Relaxed structures: GeSi7C8

In GeSi7C8, every Ge atom was replaced by Ti or Pb. Each began in the structure of GeSi7C8, and the atoms and the lattice relaxed within its symmetry.

GeSi7C8 (P3m1), relaxed in r2SCAN (VASP):
{"group": "P3m1", "cell": {"a": 3.095, "c": 20.288}, "sites": [["C", "1a", 0, 0, 0.2527], ["C", "1a", 0, 0, 0.5007], ["C", "1a", 0, 0, 0.7488], ["C", "1a", 0, 0, 0.9962], ["C", "1b", "1/3", "2/3", 0.1292], ["C", "1b", "1/3", "2/3", 0.6244], ["C", "1c", "2/3", "1/3", 0.3764], ["C", "1c", "2/3", "1/3", 0.8724], ["Ge", "1a", 0, 0, 0.0942], ["Si", "1a", 0, 0, 0.3458], ["Si", "1a", 0, 0, 0.5938], ["Si", "1a", 0, 0, 0.8419], ["Si", "1b", "1/3", "2/3", 0.2219], ["Si", "1b", "1/3", "2/3", 0.7178], ["Si", "1c", "2/3", "1/3", 0.4698], ["Si", "1c", "2/3", "1/3", 0.9659]]}

GeSi7C8 (P3m1), relaxed in PBE (GPAW):
{"group": "P3m1", "cell": {"a": 3.12, "c": 20.45}, "sites": [["C", "1a", 0, 0, 0.2529], ["C", "1a", 0, 0, 0.5008], ["C", "1a", 0, 0, 0.7487], ["C", "1a", 0, 0, 0.996], ["C", "1b", "1/3", "2/3", 0.1295], ["C", "1b", "1/3", "2/3", 0.6244], ["C", "1c", "2/3", "1/3", 0.3765], ["C", "1c", "2/3", "1/3", 0.8723], ["Ge", "1a", 0, 0, 0.0942], ["Si", "1a", 0, 0, 0.3459], ["Si", "1a", 0, 0, 0.5938], ["Si", "1a", 0, 0, 0.8417], ["Si", "1b", "1/3", "2/3", 0.2221], ["Si", "1b", "1/3", "2/3", 0.7177], ["Si", "1c", "2/3", "1/3", 0.4699], ["Si", "1c", "2/3", "1/3", 0.9657]]}

TiSi7C8 (P3m1), relaxed in r2SCAN (VASP):
{"group": "P3m1", "cell": {"a": 3.106, "c": 20.434}, "sites": [["C", "1a", 0, 0, 0.255], ["C", "1a", 0, 0, 0.5012], ["C", "1a", 0, 0, 0.7472], ["C", "1a", 0, 0, 0.9924], ["C", "1b", "1/3", "2/3", 0.1336], ["C", "1b", "1/3", "2/3", 0.6239], ["C", "1c", "2/3", "1/3", 0.3778], ["C", "1c", "2/3", "1/3", 0.8697], ["Si", "1a", 0, 0, 0.3478], ["Si", "1a", 0, 0, 0.5939], ["Si", "1a", 0, 0, 0.84], ["Si", "1b", "1/3", "2/3", 0.2244], ["Si", "1b", "1/3", "2/3", 0.7169], ["Si", "1c", "2/3", "1/3", 0.4708], ["Si", "1c", "2/3", "1/3", 0.9633], ["Ti", "1a", 0, 0, 0.0942]]}

TiSi7C8 (P3m1), relaxed in PBE (GPAW):
{"group": "P3m1", "cell": {"a": 3.127, "c": 20.572}, "sites": [["C", "1a", 0, 0, 0.2548], ["C", "1a", 0, 0, 0.5011], ["C", "1a", 0, 0, 0.7473], ["C", "1a", 0, 0, 0.9927], ["C", "1b", "1/3", "2/3", 0.1332], ["C", "1b", "1/3", "2/3", 0.6239], ["C", "1c", "2/3", "1/3", 0.3777], ["C", "1c", "2/3", "1/3", 0.8699], ["Si", "1a", 0, 0, 0.3477], ["Si", "1a", 0, 0, 0.5939], ["Si", "1a", 0, 0, 0.8402], ["Si", "1b", "1/3", "2/3", 0.2242], ["Si", "1b", "1/3", "2/3", 0.717], ["Si", "1c", "2/3", "1/3", 0.4708], ["Si", "1c", "2/3", "1/3", 0.9635], ["Ti", "1a", 0, 0, 0.0941]]}

PbSi7C8 (P3m1), relaxed in r2SCAN (VASP):
{"group": "P3m1", "cell": {"a": 3.15, "c": 20.848}, "sites": [["C", "1a", 0, 0, 0.2622], ["C", "1a", 0, 0, 0.503], ["C", "1a", 0, 0, 0.7437], ["C", "1a", 0, 0, 0.9824], ["C", "1b", "1/3", "2/3", 0.1448], ["C", "1b", "1/3", "2/3", 0.623], ["C", "1c", "2/3", "1/3", 0.3822], ["C", "1c", "2/3", "1/3", 0.8637], ["Pb", "1a", 0, 0, 0.0929], ["Si", "1a", 0, 0, 0.3526], ["Si", "1a", 0, 0, 0.5934], ["Si", "1a", 0, 0, 0.8341], ["Si", "1b", "1/3", "2/3", 0.2326], ["Si", "1b", "1/3", "2/3", 0.7137], ["Si", "1c", "2/3", "1/3", 0.473], ["Si", "1c", "2/3", "1/3", 0.9547]]}

PbSi7C8 (P3m1), held on the lattice of GeSi7C8, relaxed in r2SCAN (VASP):
{"group": "P3m1", "cell": {"a": 3.095, "c": 20.289}, "sites": [["C", "1a", 0, 0, 0.2621], ["C", "1a", 0, 0, 0.5028], ["C", "1a", 0, 0, 0.7436], ["C", "1a", 0, 0, 0.9825], ["C", "1b", "1/3", "2/3", 0.1446], ["C", "1b", "1/3", "2/3", 0.6228], ["C", "1c", "2/3", "1/3", 0.3821], ["C", "1c", "2/3", "1/3", 0.8635], ["Pb", "1a", 0, 0, 0.092], ["Si", "1a", 0, 0, 0.3529], ["Si", "1a", 0, 0, 0.5937], ["Si", "1a", 0, 0, 0.8344], ["Si", "1b", "1/3", "2/3", 0.2329], ["Si", "1b", "1/3", "2/3", 0.714], ["Si", "1c", "2/3", "1/3", 0.4732], ["Si", "1c", "2/3", "1/3", 0.9549]]}

PbSi7C8 (P3m1), held on the lattice of GeSi7C8, relaxed in PBE (GPAW):
{"group": "P3m1", "cell": {"a": 3.12, "c": 20.45}, "sites": [["C", "1a", 0, 0, 0.2619], ["C", "1a", 0, 0, 0.5028], ["C", "1a", 0, 0, 0.7436], ["C", "1a", 0, 0, 0.9827], ["C", "1b", "1/3", "2/3", 0.1442], ["C", "1b", "1/3", "2/3", 0.6228], ["C", "1c", "2/3", "1/3", 0.382], ["C", "1c", "2/3", "1/3", 0.8637], ["Pb", "1a", 0, 0, 0.092], ["Si", "1a", 0, 0, 0.3528], ["Si", "1a", 0, 0, 0.5937], ["Si", "1a", 0, 0, 0.8346], ["Si", "1b", "1/3", "2/3", 0.2327], ["Si", "1b", "1/3", "2/3", 0.7141], ["Si", "1c", "2/3", "1/3", 0.4732], ["Si", "1c", "2/3", "1/3", 0.9551]]}
